Relaxed structures: Pt3Sn

Biaxial strain was applied to Pt3Sn in the (111) plane. Positive strain is tensile. The atoms and the rest of the lattice relaxed, so that the only stress is the imposed one.

Pt3Sn (Pm-3m), relaxed in rMS-RPBEl (VASP):
{"group": "Pm-3m", "cell": {"a": 4.005}, "sites": [["Pt", "3c", 0, 0.5, 0.5], ["Sn", "1a", 0, 0, 0]]}

Pt3Sn (Pm-3m), relaxed in HISS+SOC (our DFT code):
{"group": "Pm-3m", "cell": {"a": 3.997}, "sites": [["Pt", "3c", 0, 0.5, 0.5], ["Sn", "1a", 0, 0, 0]]}

Pt3Sn (Pm-3m), relaxed in vdW-DF-C09 (SIESTA):
{"group": "Pm-3m", "cell": {"a": 4.025}, "sites": [["Pt", "3c", 0, 0.5, 0.5], ["Sn", "1a", 0, 0, 0]]}

Pt3Sn (Pm-3m), -0.5% biaxial strain in the (111) plane, relaxed in r2SCAN (our DFT code):
{"group": "R-3m", "cell": {"a": 5.664, "c": 7.008}, "sites": [["Pt", "9e", 0, 0.5, 0], ["Sn", "3a", 0, 0, 0]]}

Pt3Sn (Pm-3m), -0.5% biaxial strain in the (111) plane, relaxed in PBEsol (our DFT code):
{"group": "R-3m", "cell": {"a": 5.637, "c": 6.975}, "sites": [["Pt", "9e", 0, 0.5, 0], ["Sn", "3a", 0, 0, 0]]}

Pt3Sn (Pm-3m), -0.5% biaxial strain in the (111) plane, relaxed in rMS-RPBEl (VASP):
{"group": "R-3m", "cell": {"a": 5.635, "c": 6.972}, "sites": [["Pt", "9e", 0, 0.5, 0], ["Sn", "3a", 0, 0, 0]]}

Pt3Sn (Pm-3m), -0.5% biaxial strain in the (111) plane, relaxed in SCAN (VASP):
{"group": "R-3m", "cell": {"a": 5.603, "c": 6.938}, "sites": [["Pt", "9e", 0, 0.5, 0], ["Sn", "3a", 0, 0, 0]]}

Pt3Sn (Pm-3m), -0.5% biaxial strain in the (111) plane, relaxed in HSE06 (our DFT code):
{"group": "R-3m", "cell": {"a": 5.649, "c": 6.989}, "sites": [["Pt", "9e", 0, 0.5, 0], ["Sn", "3a", 0, 0, 0]]}

Pt3Sn (Pm-3m), -0.5% biaxial strain in the (111) plane, relaxed in HISS+SOC (our DFT code):
{"group": "R-3m", "cell": {"a": 5.624, "c": 6.959}, "sites": [["Pt", "9e", 0, 0.5, 0], ["Sn", "3a", 0, 0, 0]]}

Pt3Sn (Pm-3m), -0.5% biaxial strain in the (111) plane, relaxed in vdW-DF-C09 (SIESTA):
{"group": "R-3m", "cell": {"a": 5.663, "c": 7.005}, "sites": [["Pt", "9e", 0, 0.5, 0], ["Sn", "3a", 0, 0, 0]]}

Pt3Sn (Pm-3m), +0.5% biaxial strain in the (111) plane, relaxed in r2SCAN (our DFT code):
{"group": "R-3m", "cell": {"a": 5.721, "c": 6.936}, "sites": [["Pt", "9e", 0, 0.5, 0], ["Sn", "3a", 0, 0, 0]]}

Pt3Sn (Pm-3m), +0.5% biaxial strain in the (111) plane, relaxed in PBEsol (our DFT code):
{"group": "R-3m", "cell": {"a": 5.694, "c": 6.904}, "sites": [["Pt", "9e", 0, 0.5, 0], ["Sn", "3a", 0, 0, 0]]}

Pt3Sn (Pm-3m), +0.5% biaxial strain in the (111) plane, relaxed in rMS-RPBEl (VASP):
{"group": "R-3m", "cell": {"a": 5.692, "c": 6.901}, "sites": [["Pt", "9e", 0, 0.5, 0], ["Sn", "3a", 0, 0, 0]]}

Pt3Sn (Pm-3m), +0.5% biaxial strain in the (111) plane, relaxed in SCAN (VASP):
{"group": "R-3m", "cell": {"a": 5.659, "c": 6.857}, "sites": [["Pt", "9e", 0, 0.5, 0], ["Sn", "3a", 0, 0, 0]]}

Pt3Sn (Pm-3m), +0.5% biaxial strain in the (111) plane, relaxed in HSE06 (our DFT code):
{"group": "R-3m", "cell": {"a": 5.706, "c": 6.917}, "sites": [["Pt", "9e", 0, 0.5, 0], ["Sn", "3a", 0, 0, 0]]}

Pt3Sn (Pm-3m), +0.5% biaxial strain in the (111) plane, relaxed in HISS+SOC (our DFT code):
{"group": "R-3m", "cell": {"a": 5.681, "c": 6.888}, "sites": [["Pt", "9e", 0, 0.5, 0], ["Sn", "3a", 0, 0, 0]]}

Pt3Sn (Pm-3m), +0.5% biaxial strain in the (111) plane, relaxed in vdW-DF-C09 (SIESTA):
{"group": "R-3m", "cell": {"a": 5.72, "c": 6.936}, "sites": [["Pt", "9e", 0, 0.5, 0], ["Sn", "3a", 0, 0, 0]]}

Pt3Sn (Pm-3m), +1% biaxial strain in the (111) plane, relaxed in r2SCAN (our DFT code):
{"group": "R-3m", "cell": {"a": 5.749, "c": 6.901}, "sites": [["Pt", "9e", 0, 0.5, 0], ["Sn", "3a", 0, 0, 0]]}

Pt3Sn (Pm-3m), +1% biaxial strain in the (111) plane, relaxed in PBEsol (our DFT code):
{"group": "R-3m", "cell": {"a": 5.722, "c": 6.869}, "sites": [["Pt", "9e", 0, 0.5, 0], ["Sn", "3a", 0, 0, 0]]}

Pt3Sn (Pm-3m), +1% biaxial strain in the (111) plane, relaxed in LDA (VASP):
{"group": "R-3m", "cell": {"a": 5.697, "c": 6.836}, "sites": [["Pt", "9e", 0, 0.5, 0], ["Sn", "3a", 0, 0, 0]]}

Pt3Sn (Pm-3m), +1% biaxial strain in the (111) plane, relaxed in rMS-RPBEl (VASP):
{"group": "R-3m", "cell": {"a": 5.72, "c": 6.866}, "sites": [["Pt", "9e", 0, 0.5, 0], ["Sn", "3a", 0, 0, 0]]}

Pt3Sn (Pm-3m), +1% biaxial strain in the (111) plane, relaxed in SCAN (VASP):
{"group": "R-3m", "cell": {"a": 5.688, "c": 6.817}, "sites": [["Pt", "9e", 0, 0.5, 0], ["Sn", "3a", 0, 0, 0]]}

Pt3Sn (Pm-3m), +1% biaxial strain in the (111) plane, relaxed in HSE06 (our DFT code):
{"group": "R-3m", "cell": {"a": 5.734, "c": 6.882}, "sites": [["Pt", "9e", 0, 0.5, 0], ["Sn", "3a", 0, 0, 0]]}

Pt3Sn (Pm-3m), +1% biaxial strain in the (111) plane, relaxed in HISS+SOC (our DFT code):
{"group": "R-3m", "cell": {"a": 5.709, "c": 6.853}, "sites": [["Pt", "9e", 0, 0.5, 0], ["Sn", "3a", 0, 0, 0]]}

Pt3Sn (Pm-3m), +1% biaxial strain in the (111) plane, relaxed in vdW-DF-C09 (SIESTA):
{"group": "R-3m", "cell": {"a": 5.749, "c": 6.899}, "sites": [["Pt", "9e", 0, 0.5, 0], ["Sn", "3a", 0, 0, 0]]}

Pt3Sn (Pm-3m), +1% biaxial strain in the (111) plane, other dimensions held, relaxed in r2SCAN (our DFT code):
{"group": "R-3m", "cell": {"a": 5.749, "c": 6.972}, "sites": [["Pt", "9e", 0, 0.5, 0], ["Sn", "3a", 0, 0, 0]]}

Pt3Sn (Pm-3m), +1% biaxial strain in the (111) plane, other dimensions held, relaxed in PBEsol (our DFT code):
{"group": "R-3m", "cell": {"a": 5.722, "c": 6.939}, "sites": [["Pt", "9e", 0, 0.5, 0], ["Sn", "3a", 0, 0, 0]]}

Pt3Sn (Pm-3m), +1% biaxial strain in the (111) plane, other dimensions held, relaxed in rMS-RPBEl (VASP):
{"group": "R-3m", "cell": {"a": 5.72, "c": 6.937}, "sites": [["Pt", "9e", 0, 0.5, 0], ["Sn", "3a", 0, 0, 0]]}

Pt3Sn (Pm-3m), +1% biaxial strain in the (111) plane, other dimensions held, relaxed in SCAN (VASP):
{"group": "R-3m", "cell": {"a": 5.688, "c": 6.897}, "sites": [["Pt", "9e", 0, 0.5, 0], ["Sn", "3a", 0, 0, 0]]}

Pt3Sn (Pm-3m), +1% biaxial strain in the (111) plane, other dimensions held, relaxed in HSE06 (our DFT code):
{"group": "R-3m", "cell": {"a": 5.734, "c": 6.953}, "sites": [["Pt", "9e", 0, 0.5, 0], ["Sn", "3a", 0, 0, 0]]}

Pt3Sn (Pm-3m), +1% biaxial strain in the (111) plane, other dimensions held, relaxed in HISS+SOC (our DFT code):
{"group": "R-3m", "cell": {"a": 5.709, "c": 6.923}, "sites": [["Pt", "9e", 0, 0.5, 0], ["Sn", "3a", 0, 0, 0]]}

Pt3Sn (Pm-3m), +1% biaxial strain in the (111) plane, other dimensions held, relaxed in vdW-DF-C09 (SIESTA):
{"group": "R-3m", "cell": {"a": 5.749, "c": 6.971}, "sites": [["Pt", "9e", 0, 0.5, 0], ["Sn", "3a", 0, 0, 0]]}
